Crystal record: Rb2NaTcO4 (I-4)

Rb2NaTcO4 was modelled from Rb2KTcO4 (I-4) by replacing K by Na.

We optimised the atoms and lattice with plane-wave r2SCAN in our DFT code, keeping the symmetry. For comparison we relaxed it with the hybrid HSE06 (VASP) and PBEsol (our DFT code).

Computing times, on virtual CPUs of a shared Intel Xeon server
Method | k-points | One run
r2SCAN (our DFT code) | 5×5×5 | 43 s on 1 CPU
PBEsol (our DFT code) | 5×5×5 | 30 s on 1 CPU
r2SCAN+D3(BJ) (our DFT code) | 5×5×5 | 29 s on 1 CPU
r2SCAN-L (VASP) | 5×5×5 | not given
revPBE0 (VASP) | 3×3×3 | not given
HSE06 (VASP) | 3×3×3 | not given
One run is the wall time to compute the 8-atom cell from scratch, at fixed geometry with those k-points, plus any analysis of its bands, orbitals and charges, which differs between methods. Semilocal runs correct the energies, forces and stresses of revPBE0 (VASP) and HSE06 (VASP) for a coarse k-mesh, and a single run's time leaves them out.

The HSE06 k-mesh is coarse, which can put its gap about 0.05 eV off.

The crystal is tetragonal (I-4). Its primitive cell in POSCAR format:
Rb2NaTcO4
1.0
-3.1209 3.1209 3.7535
3.1209 -3.1209 3.7535
3.1209 3.1209 -3.7535
O Na Rb Tc
4 1 2 1
Direct
0.6077 0.1884 0.1248
0.5171 0.3923 0.5806
0.0636 0.4829 0.8752
0.8116 0.9364 0.4194
0.5 0.5 0
0 0 0
0.25 0.75 0.5
0.75 0.25 0.5

Band gap (eV): r2SCAN gives 0.77, HSE06 gives 1.98, PBEsol gives 0.53
Formation energy (eV/atom): r2SCAN gives −1.701, HSE06 gives −1.596, PBEsol gives −1.565
Volume per atom (Å³): r2SCAN gives 18.28, HSE06 gives 18.65, PBEsol gives 18.13
Bulk modulus (GPa): PBEsol gives 36

In r2SCAN the gap is indirect; the valence edge is mainly Tc d and O p; the conduction edge is mainly Tc d and O p. revPBE0 typically makes a semiconductor's gap 0.6 eV too wide. The hybrid revPBE0 in the program VASP disagrees on the band gap, giving 2.75 eV. PBEsol+DMFT in the program w2dynamics has no result, as its Monte Carlo chains stayed in different states.

At 0 K, r2SCAN finds no imaginary vibration at the zone centre, though the machine-learned potential MACE-MPA-0 finds it unstable, with imaginary vibration in a supercell of 64 atoms (down to 35i cm⁻¹).